Monoclinic Mo2Pt2Se5Te3 from first principles

This crystal was modelled from Hf2Pt2Se5Te3 (Pm; itself made from HfSe2 by substitution) by replacing Hf by Mo.

How was it computed?
VASP relaxed the cell in rev-vdW-DF2, with PBE PAW potentials (Se, Mo_sv, Te, Pt), a 450 eV cutoff, Gaussian smearing of 0.1 eV.

Computing times, on virtual CPUs of a shared AMD EPYC server
Method | k-points | One run
rev-vdW-DF2 (VASP) | 5×8×3 | 2.4 min on 4 CPUs
r2SCAN+rVV10 (VASP) | 5×8×3 | 7.1 min on 2 CPUs
HSE06 (VASP) | 3×4×1 | 5 min on 6 CPUs
One run is the wall time to compute the 12-atom cell from scratch, at fixed geometry with those k-points, plus any analysis of its bands, orbitals and charges, which differs between methods.

A machine-learned potential finds that this structure, once disturbed, distorts and gains at least 36 meV per atom. The density of states is a broadened average over interpolated bands, and can be 20% or more from the value at the Fermi level itself.

Where are the atoms?
data_Mo2Pt2Se5Te3
_symmetry_space_group_name_H-M 'Pm'
_symmetry_Int_Tables_number 6
_cell_length_a 6.096
_cell_length_b 3.584
_cell_length_c 12.454
_cell_angle_alpha 90
_cell_angle_beta 90.75
_cell_angle_gamma 90
loop_
_atom_site_label
_atom_site_fract_x
_atom_site_fract_y
_atom_site_fract_z
Se1 0.681 0 0.6298
Se2 0.6865 0 0.1149
Se3 0.8262 0.5 0.3401
Se4 0.1739 0.5 0.1624
Se5 0.3134 0 0.3886
Te1 0.8374 0.5 0.8929
Te2 0.1633 0.5 0.6074
Te3 0.3251 0 0.8559
Mo1 0.0699 0 0.0253
Mo2 0.9258 0 0.477
Pt1 0.4623 0.5 0.0195
Pt2 0.5352 0.5 0.4864

What does the calculation predict?
Property | rev-vdW-DF2
Formation energy (eV/atom) | −0.236
Volume per atom (Å³) | 22.68
Density of states within 0.4 eV of E_F (states/eV per atom) | 0.62

It has no band gap in rev-vdW-DF2.